Relaxed structures: ZrWMo2N4

Hydrostatic pressure was applied to ZrWMo2N4. The atoms and the lattice relaxed at each pressure.

ZrWMo2N4 (P2/m), unstable to distortion according to a learned potential, relaxed in AM05 (SIESTA):
{"group": "P2/m", "cell": {"a": 4.969, "b": 2.893, "c": 5.739, "beta": 90.01}, "sites": [["Mo", "1c", 0, 0, 0.5], ["Mo", "1e", 0.5, 0.5, 0], ["N", "2m", 0.3271, 0, 0.2401], ["N", "2n", 0.1574, 0.5, 0.7572], ["W", "1a", 0, 0, 0], ["Zr", "1h", 0.5, 0.5, 0.5]]}

ZrWMo2N4 (P2/m), at 1.5 GPa, relaxed in r2SCAN (VASP):
{"group": "P2/m", "cell": {"a": 4.991, "b": 2.92, "c": 5.769, "beta": 90.14}, "sites": [["Mo", "1c", 0, 0, 0.5], ["Mo", "1e", 0.5, 0.5, 0], ["N", "2m", 0.3286, 0, 0.2403], ["N", "2n", 0.1568, 0.5, 0.758], ["W", "1a", 0, 0, 0], ["Zr", "1h", 0.5, 0.5, 0.5]]}

ZrWMo2N4 (P2/m), at 1.5 GPa, relaxed in PBEsol (VASP):
{"group": "P2/m", "cell": {"a": 4.968, "b": 2.891, "c": 5.737, "beta": 90.02}, "sites": [["Mo", "1c", 0, 0, 0.5], ["Mo", "1e", 0.5, 0.5, 0], ["N", "2m", 0.3272, 0, 0.2403], ["N", "2n", 0.1575, 0.5, 0.7569], ["W", "1a", 0, 0, 0], ["Zr", "1h", 0.5, 0.5, 0.5]]}

ZrWMo2N4 (P2/m), at 1.5 GPa, relaxed in AM05 (SIESTA):
{"group": "P2/m", "cell": {"a": 4.961, "b": 2.888, "c": 5.734, "beta": 90.02}, "sites": [["Mo", "1c", 0, 0, 0.5], ["Mo", "1e", 0.5, 0.5, 0], ["N", "2m", 0.3271, 0, 0.2402], ["N", "2n", 0.1574, 0.5, 0.7571], ["W", "1a", 0, 0, 0], ["Zr", "1h", 0.5, 0.5, 0.5]]}

ZrWMo2N4 (P2/m), at 3 GPa, relaxed in r2SCAN (VASP):
{"group": "P2/m", "cell": {"a": 4.983, "b": 2.915, "c": 5.763, "beta": 90.14}, "sites": [["Mo", "1c", 0, 0, 0.5], ["Mo", "1e", 0.5, 0.5, 0], ["N", "2m", 0.3286, 0, 0.2403], ["N", "2n", 0.1568, 0.5, 0.7579], ["W", "1a", 0, 0, 0], ["Zr", "1h", 0.5, 0.5, 0.5]]}

ZrWMo2N4 (P2/m), at 3 GPa, relaxed in PBEsol (VASP):
{"group": "P2/m", "cell": {"a": 4.96, "b": 2.886, "c": 5.731, "beta": 90.02}, "sites": [["Mo", "1c", 0, 0, 0.5], ["Mo", "1e", 0.5, 0.5, 0], ["N", "2m", 0.3273, 0, 0.2403], ["N", "2n", 0.1575, 0.5, 0.7568], ["W", "1a", 0, 0, 0], ["Zr", "1h", 0.5, 0.5, 0.5]]}

ZrWMo2N4 (P2/m), at 3 GPa, relaxed in AM05 (SIESTA):
{"group": "P2/m", "cell": {"a": 4.953, "b": 2.883, "c": 5.729, "beta": 90.02}, "sites": [["Mo", "1c", 0, 0, 0.5], ["Mo", "1e", 0.5, 0.5, 0], ["N", "2m", 0.3272, 0, 0.2402], ["N", "2n", 0.1575, 0.5, 0.757], ["W", "1a", 0, 0, 0], ["Zr", "1h", 0.5, 0.5, 0.5]]}

ZrWMo2N4 (P2/m), at 4.5 GPa, relaxed in r2SCAN (VASP):
{"group": "P2/m", "cell": {"a": 4.975, "b": 2.91, "c": 5.757, "beta": 90.13}, "sites": [["Mo", "1c", 0, 0, 0.5], ["Mo", "1e", 0.5, 0.5, 0], ["N", "2m", 0.3286, 0, 0.2404], ["N", "2n", 0.1568, 0.5, 0.7578], ["W", "1a", 0, 0, 0], ["Zr", "1h", 0.5, 0.5, 0.5]]}

ZrWMo2N4 (P2/m), at 4.5 GPa, relaxed in PBEsol (VASP):
{"group": "P2/m", "cell": {"a": 4.952, "b": 2.881, "c": 5.725, "beta": 90.01}, "sites": [["Mo", "1c", 0, 0, 0.5], ["Mo", "1e", 0.5, 0.5, 0], ["N", "2m", 0.3273, 0, 0.2404], ["N", "2n", 0.1576, 0.5, 0.7568], ["W", "1a", 0, 0, 0], ["Zr", "1h", 0.5, 0.5, 0.5]]}

ZrWMo2N4 (P2/m), at 4.5 GPa, relaxed in AM05 (SIESTA):
{"group": "P2/m", "cell": {"a": 4.946, "b": 2.879, "c": 5.723, "beta": 90.01}, "sites": [["Mo", "1c", 0, 0, 0.5], ["Mo", "1e", 0.5, 0.5, 0], ["N", "2m", 0.3272, 0, 0.2403], ["N", "2n", 0.1575, 0.5, 0.7569], ["W", "1a", 0, 0, 0], ["Zr", "1h", 0.5, 0.5, 0.5]]}
